Relaxed structures: WMo3S8

In WMo3S8, one S atom in 16 (site 1 of 4) was replaced by N or Se. All runs used one cell of 24 atoms, in which the atoms and the lattice relaxed.

N substituting for S (site 1 of 4) in WMo3S8 (Pmm2), 1 in 16, relaxed in PBE+D3(BJ) (VASP):
24
Lattice="6.2779 0 0 -3.1389 -0.0004 -5.4394 0 12.0147 0.0009" pbc="T T T"
Mo 1.569 0.004 -4.533
S 1.569 4.387 -4.521
N -1.569 4.942 -4.541
S 1.569 7.503 -4.521
S -1.569 7.656 -4.535
Mo -1.569 12.007 -4.532
Mo -0.071 5.957 -3.67
Mo 3.21 5.957 -3.67
S -0.007 1.567 -3.63
S 3.146 1.567 -3.63
S 0.005 10.448 -3.622
S 3.134 10.448 -3.622
Mo 0 0.004 -1.813
Mo 3.139 0.004 -1.813
S 0.009 4.389 -1.816
S 3.13 4.389 -1.816
S 0.005 7.501 -1.817
S 3.134 7.501 -1.817
S 1.569 1.567 -0.899
S 4.708 1.569 -0.907
W 4.708 5.941 -0.898
S 1.569 10.448 -0.911
S 4.708 10.448 -0.905
W 1.569 5.953 -0.822

Se substituting for S (site 1 of 4) in WMo3S8 (Pmm2), 1 in 16, relaxed in PBE+D3(BJ) (VASP):
24
Lattice="6.3148 0 0 -3.1574 -0.0002 -5.4696 0 12.1495 0.0004" pbc="T T T"
Se -1.579 4.368 -4.554
S 1.579 4.533 -4.559
S -1.579 7.647 -4.558
S 1.579 7.672 -4.561
Mo -1.579 12.14 -4.557
Mo 1.579 12.137 -4.558
S 0.004 1.549 -3.644
S 3.154 1.549 -3.644
Mo 0.012 6.101 -3.645
Mo 3.146 6.101 -3.645
S -0.001 10.575 -3.646
S 3.159 10.575 -3.646
S 0 4.534 -1.824
S 3.157 4.534 -1.824
S -0.002 7.672 -1.823
S 3.16 7.672 -1.823
Mo -0.001 12.137 -1.822
Mo 3.158 12.137 -1.822
S 1.579 1.549 -0.915
S 4.736 1.553 -0.911
W 1.579 6.103 -0.92
W 4.736 6.101 -0.907
S 1.579 10.576 -0.909
S 4.736 10.575 -0.911
